Relaxed structures: Cs2TcF6

The amount of K in Cs2TcF6 was varied, by putting it in place of one Cs atom in cells of 27 and 18 atoms. In each cell the atoms and the lattice relaxed.

Cs2TcF6 (P-3m1), relaxed in r2SCAN+SOC:
{"group": "P-3m1", "cell": {"a": 6.247, "c": 4.982}, "sites": [["Cs", "2d", "1/3", "2/3", 0.7041], ["F", "6i", 0.1495, 0.2989, 0.2166], ["Tc", "1a", 0, 0, 0]]}

K substituting for Cs in Cs2TcF6 (P-3m1), 16.7% K, relaxed in r2SCAN:
{"group": "R3", "cell": {"a": 10.692, "c": 14.957}, "sites": [["Cs", "3a", 0, 0, 0.2352], ["Cs", "3a", 0, 0, 0.9024], ["Cs", "9b", 0.0053, 0.6699, 0.0995], ["F", "9b", 0.0001, 0.1744, 0.7376], ["F", "9b", 0.0048, 0.1883, 0.4041], ["F", "9b", 0.0123, 0.4937, 0.2603], ["F", "9b", 0.1435, 0.3337, 0.9259], ["F", "9b", 0.1508, 0.4789, 0.7373], ["F", "9b", 0.1609, 0.3451, 0.2605], ["K", "3a", 0, 0, 0.5899], ["Tc", "9b", 0.0072, 0.3404, 0.3323]]}

K substituting for Cs in Cs2TcF6 (P-3m1), 16.7% K, relaxed in PBEsol:
{"group": "R3", "cell": {"a": 10.612, "c": 15.127}, "sites": [["Cs", "3a", 0, 0, 0.5691], ["Cs", "3a", 0, 0, 0.9025], ["Cs", "9b", 0.0073, 0.67, 0.7666], ["F", "9b", 0.0006, 0.4776, 0.2592], ["F", "9b", 0.0009, 0.1751, 0.4038], ["F", "9b", 0.0043, 0.1872, 0.0685], ["F", "9b", 0.0111, 0.4954, 0.9279], ["F", "9b", 0.1523, 0.4805, 0.4028], ["F", "9b", 0.1608, 0.3455, 0.9275], ["K", "3a", 0, 0, 0.2637], ["Tc", "9b", 0.0011, 0.3271, 0.3318]]}

K substituting for Cs in Cs2TcF6 (P-3m1), 16.7% K, relaxed in r2SCAN+SOC:
{"group": "R3", "cell": {"a": 10.698, "c": 14.963}, "sites": [["Cs", "3a", 0, 0, 0.5691], ["Cs", "3a", 0, 0, 0.9018], ["Cs", "9b", 0.0055, 0.6698, 0.7662], ["F", "9b", 0.0001, 0.1744, 0.4042], ["F", "9b", 0.0048, 0.1882, 0.0707], ["F", "9b", 0.0123, 0.4938, 0.9271], ["F", "9b", 0.1434, 0.3336, 0.5925], ["F", "9b", 0.1508, 0.4789, 0.4039], ["F", "9b", 0.1608, 0.3452, 0.9272], ["K", "3a", 0, 0, 0.2569], ["Tc", "9b", 0.0072, 0.3404, 0.999]]}

K substituting for Cs in Cs2TcF6 (P-3m1), 16.7% K, relaxed in HSE03+SOC:
{"group": "R3", "cell": {"a": 10.832, "c": 15.522}, "sites": [["Cs", "3a", 0, 0, 0.235], ["Cs", "3a", 0, 0, 0.9012], ["Cs", "9b", 0.0108, 0.6708, 0.1026], ["F", "9b", 0.0015, 0.4737, 0.5941], ["F", "9b", 0.0019, 0.178, 0.7347], ["F", "9b", 0.0049, 0.1915, 0.3982], ["F", "9b", 0.0117, 0.4944, 0.2635], ["F", "9b", 0.1503, 0.4771, 0.733], ["F", "9b", 0.1586, 0.3475, 0.2627], ["K", "3a", 0, 0, 0.604], ["Tc", "9b", 0.0023, 0.3267, 0.6645]]}

K substituting for Cs in Cs2TcF6 (P-3m1), 16.7% K, relaxed in HSE06:
{"group": "R3", "cell": {"a": 10.832, "c": 15.539}, "sites": [["Cs", "3a", 0, 0, 0.2279], ["Cs", "3a", 0, 0, 0.8992], ["Cs", "9b", 0.0002, 0.6683, 0.1022], ["F", "9b", 0.0005, 0.1756, 0.7348], ["F", "9b", 0.0037, 0.1957, 0.4017], ["F", "9b", 0.0095, 0.4786, 0.2601], ["F", "9b", 0.1494, 0.4806, 0.731], ["F", "9b", 0.153, 0.3379, 0.9287], ["F", "9b", 0.1579, 0.3419, 0.2634], ["K", "3a", 0, 0, 0.6135], ["Tc", "9b", 0.0045, 0.336, 0.3312]]}

K substituting for Cs in Cs2TcF6 (P-3m1), 25% K, relaxed in r2SCAN:
18
Lattice="6.1497 0 0 -3.0748 5.3258 0 0 0 9.8172" pbc="T T T"
Tc 0 0 0.08
F 0 1.622 1.138
F -1.67 4.515 1.138
F 1.67 4.515 1.138
K 3.075 1.775 1.462
Cs 0 3.551 3.45
F 1.406 0.812 3.741
F 4.743 0.812 3.741
F 3.075 3.702 3.741
Tc 0 0 4.814
F 0 1.599 5.92
F -1.69 4.526 5.92
F 1.69 4.526 5.92
Cs 3.075 1.775 6.354
Cs 0 3.551 8.377
F 1.414 0.816 8.837
F 4.736 0.816 8.837
F 3.075 3.693 8.837

K substituting for Cs in Cs2TcF6 (P-3m1), 25% K, relaxed in PBEsol:
18
Lattice="6.1087 0 0 -3.0544 5.2903 0 0 0 9.9031" pbc="T T T"
Tc 0 0 0.075
F 0 1.619 1.135
F -1.652 4.481 1.135
F 1.652 4.481 1.135
K 3.054 1.763 1.365
Cs 0 3.527 3.474
F 1.399 0.808 3.81
F 4.71 0.808 3.81
F 3.054 3.675 3.81
Tc 0 0 4.881
F 0 1.6 5.981
F -1.669 4.49 5.981
F 1.669 4.49 5.981
Cs 3.054 1.763 6.393
Cs 0 3.527 8.452
F 1.412 0.815 8.919
F 4.696 0.815 8.919
F 3.054 3.659 8.919

K substituting for Cs in Cs2TcF6 (P-3m1), 25% K, relaxed in r2SCAN+SOC:
18
Lattice="6.1531 0 0 -3.0766 5.3288 0 0 0 9.8193" pbc="T T T"
Tc 0 0 0.079
F 0 1.623 1.137
F -1.671 4.517 1.137
F 1.671 4.517 1.137
K 3.077 1.776 1.46
Cs 0 3.553 3.45
F 1.407 0.812 3.743
F 4.746 0.812 3.743
F 3.077 3.704 3.743
Tc 0 0 4.815
F 0 1.6 5.921
F -1.691 4.529 5.921
F 1.691 4.529 5.921
Cs 3.077 1.776 6.356
Cs 0 3.553 8.378
F 1.415 0.817 8.84
F 4.738 0.817 8.84
F 3.077 3.695 8.84
